Relaxed structures: Co5Pt

Films of Co5Pt with (001) faces were cut to different thicknesses. Each has the bulk's composition, and bare surfaces. Indices refer to the conventional cell of the ordered crystal (P2/m). On the cubic axes of the simpler crystal in which Co and Pt aren't told apart, (001) is of the type {111}. The in-plane lattice was held at the bulk's, and all atoms relaxed.

The (001) surface of Co5Pt (P2/m), 6.1 Å film, spin-polarized, relaxed in PBEsol (Quantum ESPRESSO):
6
Lattice="2.5546 0 0 0 4.3461 0 0 0 17.2457" pbc="T T F"
Co 0 3.586 6.539
Co 1.277 1.496 6.594
Co 0 2.136 8.623
Pt 1.277 4.309 8.623
Co 0 0.687 10.707
Co 1.277 2.776 10.652

The (001) surface of Co5Pt (P2/m), 12.2 Å film, spin-polarized, relaxed in PBEsol (Quantum ESPRESSO):
12
Lattice="2.5546 0 0 0 4.3461 0 0 0 23.3672" pbc="T T F"
Co 0 3.576 6.546
Co 1.277 1.495 6.579
Co 0 2.154 8.555
Pt 1.277 4.327 8.621
Co 1.277 2.797 10.69
Co 0 0.686 10.759
Co 0 3.512 12.608
Co 1.277 1.402 12.677
Pt 1.277 4.218 14.746
Co 0 2.044 14.812
Co 0 0.622 16.821
Co 1.277 2.704 16.789

The (001) surface of Co5Pt (P2/m), 18.4 Å film, spin-polarized, relaxed in PBEsol (Quantum ESPRESSO):
18
Lattice="2.5546 0 0 0 4.3461 0 0 0 29.4887" pbc="T T F"
Co 0 3.573 6.545
Co 1.277 1.493 6.582
Co 0 2.151 8.558
Pt 1.277 4.323 8.619
Co 1.277 2.798 10.689
Co 0 0.685 10.752
Co 0 3.507 12.615
Co 1.277 1.401 12.672
Co 0 2.062 14.744
Pt 1.277 4.235 14.744
Co 1.277 2.723 16.817
Co 0 0.618 16.873
Co 0 3.439 18.737
Co 1.277 1.326 18.8
Co 0 1.973 20.931
Pt 1.277 4.147 20.87
Co 0 0.551 22.943
Co 1.277 2.631 22.907
